Crystal record: NbGeW2Si2 (Amm2)

NbGeW2Si2 was built from HfTiW2Si2 (Amm2; itself made from TiSi2 by substitution) by replacing Ti by Ge, then replacing Hf by Nb.

How was it computed?
r2SCAN: meta-GGA DFT (our DFT code), gave the structure
HSE06: hybrid DFT (our DFT code), relaxed for itself
PBEsol: plane-wave DFT (our DFT code), relaxed for itself

Computing times, on virtual CPUs of a shared Intel Xeon server
Method | k-points | One run
r2SCAN (our DFT code) | 10×11×10 | 3.3 min on 1 CPU
r2SCAN (GPAW) | 10×11×10 | not given
PBEsol (our DFT code) | 10×11×10 | 1.8 min on 1 CPU
r2SCAN+SOC (our DFT code) | 10×11×10 | 2.8 min on 2 CPUs
HSE06 (our DFT code) | 8×9×8 | 2.2 min on 6 CPUs
RPA@r2SCAN (VASP) | n/a | not given
One run is the wall time to compute the 6-atom cell from scratch, at fixed geometry with those k-points, plus any analysis of its bands, orbitals and charges, which differs between methods. The RPA's time for a cell covers about twenty starts of its program, on the primitive cell and several k-meshes, which count as one run.

A machine-learned potential finds that this structure, once disturbed, distorts and gains at least 54 meV per atom. HSE06 tends to make a metal's bands too wide and its moments too large, so a GGA is often nearer to measurement. The density of states is a broadened average over interpolated bands, and can be 20% or more from the value at the Fermi level itself.

Where are the atoms?
The crystal is orthorhombic, Amm2 (No. 38), with a = 3.356 Å, b = 4.287 Å, c = 12.529 Å. Its sites are Si 2b (1/2, 0, 0.2453), 2a (0, 0, 0.7541); Ge 2b (1/2, 0, 0.9266); Nb 2a (0, 0, 0.0889); W 2b (1/2, 0, 0.5928), 2a (0, 0, 0.3924).

What is known of its stability?
At 0 K, the machine-learned potential PET-OMAD-S finds a vibration that is very soft or unstable. In r2SCAN it is unstable against its elements. The RPA's numerical error is about 5 meV per atom in a crystal with a clear gap and 15 in one without, or at times three times that, so it doesn't resolve smaller differences. In RPA@r2SCAN (VASP), at the r2SCAN geometry, this crystal's formation energy from the elements is 0.149 eV/atom.

What does the calculation predict?
Property | Method and value
Formation energy (eV/atom) | r2SCAN gives 0.149, HSE06 gives 0.113, PBEsol gives 0.027
Volume per atom (Å³) | r2SCAN gives 15.02, HSE06 gives 14.93, PBEsol gives 14.85
Density of states at E_F (states/eV per atom) | r2SCAN gives 0.55, HSE06 gives 0.49, PBEsol gives 0.58

It has no band gap in r2SCAN, and the states at the Fermi level are mainly W d and Nb d. It has none in HSE06 either.